Relaxed structures: Zn2GeSiN4

In Zn2GeSiN4, a fraction x of the Ge atoms was replaced by Sn. Every composition used one cell of 16 atoms with 2 of these sites, and the atoms and the lattice relaxed.

Zn4SnGeSi2N8 (P1), relaxed in PBEsol (GPAW):
16
Lattice="-0.0048 5.1798 0.0021 -0.009 -0.0026 -6.4191 -5.43 0.0029 -0.0076" pbc="T T T"
N -3.087 2.013 -5.687
Sn -5.03 2.596 -5.604
Zn -3.133 5.172 -5.584
N -5.145 4.644 -5.466
Si -0.44 0.014 -3.951
N -0.442 1.756 -3.968
Zn -2.255 2.597 -3.946
N -2.143 4.64 -3.812
N -4.851 4.638 -2.6
Zn -4.953 2.611 -2.445
Si -3.154 5.167 -2.434
N -3.131 1.753 -2.329
N -2.44 4.462 -0.972
N -0.556 2.007 -0.858
Ge -2.312 2.577 -0.872
Zn -0.491 5.174 -0.865

Zn2SnSiN4 (Pc), relaxed in PBEsol (GPAW):
{"group": "Pc", "cell": {"a": 5.254, "b": 6.512, "c": 5.498, "beta": 90.15}, "sites": [["N", "2a", 0.3335, 0.3836, 0.9149], ["N", "2a", 0.3827, 0.1307, 0.4258], ["N", "2a", 0.8916, 0.1525, 0.0508], ["N", "2a", 0.8917, 0.4069, 0.6074], ["Si", "2a", 0.0003, 0.3854, 0.9174], ["Sn", "2a", 0.4995, 0.1379, 0.0759], ["Zn", "2a", 0.5029, 0.3843, 0.5886], ["Zn", "2a", 0.9998, 0.1345, 0.4192]]}
